Relaxed structures: Sc2Hf2N3

One point defect at a time was put into Sc2Hf2N3: Hf vacancy; Sc-on-Hf antisite; C interstitial. The perfect cell has 28 atoms. Its lattice was held, and the atoms relaxed.

Sc2Hf2N3 (P-1), relaxed in r2SCAN:
{"group": "P-1", "cell": {"a": 3.199, "b": 5.526, "c": 5.565, "alpha": 79.79, "beta": 73.3, "gamma": 90.0}, "sites": [["Hf", "2i", 0.3755, 0.115, 0.249], ["N", "1a", 0, 0, 0], ["N", "2i", 0.2479, 0.7546, 0.5045], ["Sc", "2i", 0.1357, 0.3688, 0.729]]}

Sc2Hf2N3 (P-1), relaxed in PBEsol:
{"group": "P-1", "cell": {"a": 3.178, "b": 5.493, "c": 5.526, "alpha": 100.13, "beta": 106.71, "gamma": 90.0}, "sites": [["Hf", "2i", 0.3753, 0.1143, 0.7506], ["N", "1a", 0, 0, 0], ["N", "2i", 0.248, 0.753, 0.4961], ["Sc", "2i", 0.1354, 0.3686, 0.2709]]}

Sc2Hf2N3 (P-1), relaxed in r2SCAN+D3(BJ):
{"group": "P-1", "cell": {"a": 3.188, "b": 5.501, "c": 5.544, "alpha": 79.74, "beta": 73.29, "gamma": 90.0}, "sites": [["Hf", "2i", 0.3757, 0.1159, 0.2486], ["N", "1a", 0, 0, 0], ["N", "2i", 0.2478, 0.7543, 0.5043], ["Sc", "2i", 0.135, 0.369, 0.7296]]}

A neutral Hf vacancy in Sc2Hf2N3 (P-1), 28-atom cell, relaxed in r2SCAN:
27
Lattice="4.3136 -1.5995 5.425 5.3298 4.7984 -0.0063 -1.0162 6.3979 5.4313" pbc="T T T"
Hf 3.905 3.165 0.635
N 2.369 1.705 1.392
Sc 1.047 3.234 2.026
Sc 6.464 4.809 1.986
Sc 3.271 1.589 3.401
Sc 3.233 4.862 3.472
N 1.775 6.407 3.965
N 1.887 3.223 4.112
N 7.233 4.789 4.079
Hf 5.78 3.159 4.79
Hf 5.711 6.407 4.805
Hf 0.503 4.858 4.855
N 4.393 4.721 5.343
N 4.312 1.608 5.441
N 4.396 8.081 5.371
N 4.336 11.182 5.452
Hf 8.201 4.796 6.046
Hf 2.864 3.22 6.056
N 6.71 6.395 6.75
N 6.75 3.203 6.753
N 1.35 4.698 6.811
Sc 5.311 4.814 7.367
Sc 5.316 7.951 7.423
Sc 2.246 4.79 8.821
Sc 7.538 6.345 8.905
N 6.235 7.97 9.538
Hf 4.777 6.376 10.259

A neutral Hf vacancy in Sc2Hf2N3 (P-1), 28-atom cell, relaxed in PBEsol:
27
Lattice="4.2863 -1.589 5.3971 5.2922 4.7671 -0.0033 -1.0059 6.3562 5.4004" pbc="T T T"
Hf 3.88 3.148 0.631
N 2.353 1.687 1.388
Sc 1.04 3.215 2.014
Sc 6.414 4.773 1.981
Sc 3.243 1.585 3.385
Sc 3.214 4.83 3.453
N 1.774 6.368 3.945
N 1.878 3.199 4.082
N 7.187 4.758 4.053
Hf 5.743 3.138 4.766
Hf 0.501 4.825 4.826
Hf 5.677 6.364 4.782
N 4.355 4.699 5.324
N 4.36 8.02 5.35
N 4.287 1.595 5.411
N 4.308 11.113 5.424
Hf 2.848 3.198 6.019
Hf 8.144 4.765 6.012
N 6.702 3.184 6.727
N 6.668 6.353 6.724
N 1.346 4.673 6.777
Sc 5.282 4.779 7.326
Sc 5.286 7.9 7.381
Sc 2.232 4.754 8.774
Sc 7.493 6.305 8.859
N 6.196 7.919 9.478
Hf 4.754 6.334 10.213

A neutral Hf vacancy in Sc2Hf2N3 (P-1), 28-atom cell, relaxed in r2SCAN+D3(BJ):
27
Lattice="4.2952 -1.5942 5.3985 5.3096 4.7826 -0.0084 -1.0145 6.3768 5.407" pbc="T T T"
Hf 3.891 3.154 0.635
N 2.363 1.696 1.385
Sc 1.04 3.222 2.018
Sc 6.435 4.792 1.975
Sc 3.262 1.581 3.382
Sc 3.222 4.845 3.453
N 1.772 6.386 3.949
N 1.879 3.211 4.09
N 7.204 4.774 4.056
Hf 5.755 3.15 4.761
Hf 0.497 4.841 4.827
Hf 5.687 6.385 4.776
N 4.37 4.709 5.32
N 4.374 8.051 5.348
N 4.294 1.602 5.415
N 4.317 11.145 5.425
Hf 2.851 3.21 6.031
Hf 8.168 4.78 6.02
N 6.72 3.193 6.722
N 6.682 6.374 6.719
N 1.343 4.685 6.779
Sc 5.282 4.801 7.333
Sc 5.289 7.924 7.388
Sc 2.239 4.776 8.778
Sc 7.51 6.325 8.859
N 6.207 7.945 9.489
Hf 4.755 6.355 10.206

A neutral Sc-on-Hf antisite in Sc2Hf2N3 (P-1), 28-atom cell, relaxed in r2SCAN:
28
Lattice="4.3136 -1.5995 5.425 5.3298 4.7984 -0.0063 -1.0162 6.3979 5.4313" pbc="T T T"
N 5.33 4.796 -0.004
Hf 3.887 3.191 0.62
N 2.436 1.609 1.337
Sc 1.065 3.205 2.005
Sc 6.408 4.8 1.99
Sc 3.246 1.604 3.424
Sc 3.243 4.805 3.43
N 1.873 3.203 4.096
N 7.207 4.798 4.087
N 1.864 6.399 4.084
Hf 5.762 3.19 4.797
Hf 0.44 4.81 4.807
Hf 5.751 6.401 4.802
N 4.313 1.6 5.431
N 4.32 4.795 5.419
N 4.322 8.003 5.426
Hf 2.869 3.207 6.049
Hf 8.199 4.798 6.042
Sc 2.869 6.398 6.052
N 6.753 3.198 6.756
N 1.417 4.789 6.764
N 6.743 6.397 6.756
Sc 5.376 4.795 7.415
Sc 5.376 7.993 7.429
Sc 2.228 4.795 8.853
Sc 7.555 6.39 8.855
N 6.196 7.993 9.52
Hf 4.748 6.393 10.229

A neutral Sc-on-Hf antisite in Sc2Hf2N3 (P-1), 28-atom cell, relaxed in PBEsol:
28
Lattice="4.2863 -1.589 5.3971 5.2922 4.7671 -0.0033 -1.0059 6.3562 5.4004" pbc="T T T"
N 5.293 4.765 -0.001
Hf 3.86 3.171 0.616
N 2.416 1.597 1.337
Sc 1.06 3.184 1.993
Sc 6.365 4.768 1.981
Sc 3.224 1.593 3.407
Sc 3.221 4.774 3.414
N 1.867 3.182 4.066
N 7.163 4.766 4.06
N 1.86 6.357 4.056
Hf 5.726 3.17 4.777
Hf 0.441 4.778 4.784
Hf 5.715 6.359 4.781
N 4.286 1.589 5.402
N 4.289 4.765 5.392
N 4.292 7.949 5.399
Hf 2.851 3.185 6.014
Hf 8.143 4.767 6.01
Sc 2.851 6.356 6.016
N 6.705 3.178 6.73
N 1.408 4.76 6.734
N 6.697 6.356 6.73
Sc 5.342 4.765 7.377
Sc 5.342 7.941 7.389
Sc 2.217 4.764 8.805
Sc 7.507 6.348 8.811
N 6.162 7.941 9.462
Hf 4.722 6.351 10.179

A neutral Sc-on-Hf antisite in Sc2Hf2N3 (P-1), 28-atom cell, relaxed in r2SCAN+D3(BJ):
28
Lattice="4.2952 -1.5942 5.3985 5.3096 4.7826 -0.0084 -1.0145 6.3768 5.407" pbc="T T T"
N 5.31 4.78 -0.006
Hf 3.873 3.181 0.621
N 2.426 1.603 1.332
Sc 1.057 3.194 1.996
Sc 6.38 4.785 1.978
Sc 3.236 1.598 3.406
Sc 3.232 4.789 3.413
N 1.866 3.193 4.075
N 7.18 4.782 4.063
N 1.857 6.378 4.064
Hf 5.737 3.18 4.768
Hf 0.436 4.794 4.779
Hf 5.727 6.379 4.772
N 4.295 1.594 5.404
N 4.3 4.78 5.393
N 4.302 7.976 5.4
Hf 2.856 3.196 6.026
Hf 8.166 4.782 6.016
Sc 2.856 6.377 6.028
N 6.724 3.188 6.724
N 1.408 4.774 6.734
N 6.714 6.376 6.724
Sc 5.349 4.78 7.38
Sc 5.349 7.967 7.394
Sc 2.22 4.779 8.811
Sc 7.526 6.369 8.811
N 6.17 7.967 9.472
Hf 4.725 6.372 10.176

A neutral C interstitial in Sc2Hf2N3 (P-1), 28-atom cell, relaxed in r2SCAN:
{"group": "P-1", "cell": {"a": 7.113, "b": 7.172, "c": 8.454, "alpha": 65.39, "beta": 75.7, "gamma": 72.57}, "sites": [["C", "1c", 0, 0.5, 0], ["Hf", "2i", 0.0365, 0.7159, 0.3497], ["Hf", "2i", 0.2155, 0.0336, 0.403], ["Hf", "2i", 0.2756, 0.4645, 0.0935], ["Hf", "2i", 0.4619, 0.7876, 0.1511], ["N", "2i", 0.0613, 0.942, 0.6835], ["N", "2i", 0.127, 0.3739, 0.378], ["N", "2i", 0.1911, 0.8071, 0.0675], ["N", "2i", 0.3114, 0.6914, 0.4333], ["N", "2i", 0.378, 0.1217, 0.1266], ["N", "2i", 0.4383, 0.5561, 0.8153], ["Sc", "2i", 0.0853, 0.1526, 0.0389], ["Sc", "2i", 0.1539, 0.6047, 0.7177], ["Sc", "2i", 0.339, 0.8907, 0.7916], ["Sc", "2i", 0.4129, 0.3606, 0.4561]]}

A neutral C interstitial in Sc2Hf2N3 (P-1), 28-atom cell, relaxed in PBEsol:
{"group": "P-1", "cell": {"a": 7.073, "b": 7.123, "c": 8.401, "alpha": 65.35, "beta": 75.64, "gamma": 72.57}, "sites": [["C", "1c", 0, 0.5, 0], ["Hf", "2i", 0.0368, 0.7155, 0.3499], ["Hf", "2i", 0.2147, 0.0339, 0.4028], ["Hf", "2i", 0.2764, 0.4644, 0.094], ["Hf", "2i", 0.4616, 0.7876, 0.1507], ["N", "2i", 0.0618, 0.941, 0.6844], ["N", "2i", 0.1272, 0.3737, 0.378], ["N", "2i", 0.1906, 0.8087, 0.0664], ["N", "2i", 0.3121, 0.6904, 0.4342], ["N", "2i", 0.3783, 0.1215, 0.1268], ["N", "2i", 0.438, 0.5574, 0.814], ["Sc", "2i", 0.0855, 0.1525, 0.039], ["Sc", "2i", 0.1538, 0.6047, 0.7176], ["Sc", "2i", 0.3391, 0.8902, 0.7917], ["Sc", "2i", 0.4128, 0.3607, 0.456]]}

A neutral C interstitial in Sc2Hf2N3 (P-1), 28-atom cell, relaxed in r2SCAN+D3(BJ):
{"group": "P-1", "cell": {"a": 7.081, "b": 7.146, "c": 8.422, "alpha": 65.39, "beta": 75.76, "gamma": 72.59}, "sites": [["C", "1c", 0, 0.5, 0], ["Hf", "2i", 0.0359, 0.7162, 0.3493], ["Hf", "2i", 0.2161, 0.0334, 0.4033], ["Hf", "2i", 0.2759, 0.4646, 0.0936], ["Hf", "2i", 0.4626, 0.7874, 0.1514], ["N", "2i", 0.0614, 0.9418, 0.6837], ["N", "2i", 0.127, 0.374, 0.378], ["N", "2i", 0.1909, 0.8074, 0.0674], ["N", "2i", 0.3115, 0.6912, 0.4335], ["N", "2i", 0.378, 0.1218, 0.1266], ["N", "2i", 0.4381, 0.5564, 0.815], ["Sc", "2i", 0.0856, 0.1526, 0.0387], ["Sc", "2i", 0.1538, 0.6045, 0.7177], ["Sc", "2i", 0.339, 0.8912, 0.7913], ["Sc", "2i", 0.4127, 0.3602, 0.4566]]}
